Computed properties of CrMnV2O7 (C2)

The starting structure is that of Mn2V2O7 (C2/m), with 1/2 of the Mn replaced by Cr in one ordered arrangement.

Quantum ESPRESSO relaxed the cell in PBEsol, with GBRV 1.5 ultrasoft PBEsol pseudopotentials, cutoffs of 45 Ry for the orbitals and 360 Ry for the density, and Gaussian smearing of 0.1 eV. That geometry also served for r2SCAN (VASP). A copy was also relaxed with the machine-learned potential SevenNet-l3i5.

Computing times, on virtual CPUs of a shared server
Method | k-points | One run
PBEsol (Quantum ESPRESSO) | 6×6×6 | 9.2 min on 16 CPUs
r2SCAN (VASP) | 6×6×6 | not given
HSE06 (VASP) | 3×3×3 | not given
SevenNet-l3i5 | n/a | 1 s on 1 CPU
One run is the wall time to compute the 11-atom cell from scratch, at fixed geometry with those k-points, plus any analysis of its bands, orbitals and charges, which differs between methods.

A machine-learned potential finds that this structure, once disturbed, distorts and gains at least 26 meV per atom. The density of states is a broadened average over interpolated bands, and can be 20% or more from the value at the Fermi level itself. PBEsol often misses the gap of magnetic compounds like this one. The formation energy's elemental references include antiferromagnetic fcc Mn. The spins were started parallel, and another order may lie lower.

Formation energy (eV/atom): PBEsol gives −2.147
Spin moment per atom (μB): PBEsol gives 0.82, r2SCAN gives 0.82
Volume per atom (Å³): PBEsol gives 11.68, SevenNet-l3i5 gives 12.62
Density of states within 0.4 eV of E_F (states/eV per atom): PBEsol gives 0.25, r2SCAN gives 0.21

It has no band gap in PBEsol.

At 0 K, SevenNet-l3i5 finds it unstable, with imaginary vibration at the zone centre (down to 1016i cm⁻¹).

The crystal is monoclinic (C2). Its primitive cell in POSCAR format:
CrMnV2O7
1.0
3.0807 -4.2513 -0.0143
3.0807 4.2513 -0.0143
-1.0083 0 4.9087
O V Cr Mn
7 2 1 1
Direct
0.5452 0.4548 0.5
0.1415 0.4941 0.7678
0.5059 0.8585 0.2322
0.4301 0.0992 0.8368
0.9008 0.5699 0.1632
0.062 0.0756 0.2685
0.9244 0.938 0.7315
0.7472 0.7421 0.3896
0.2579 0.2528 0.6104
0.1744 0.8256 0
0.8108 0.1892 0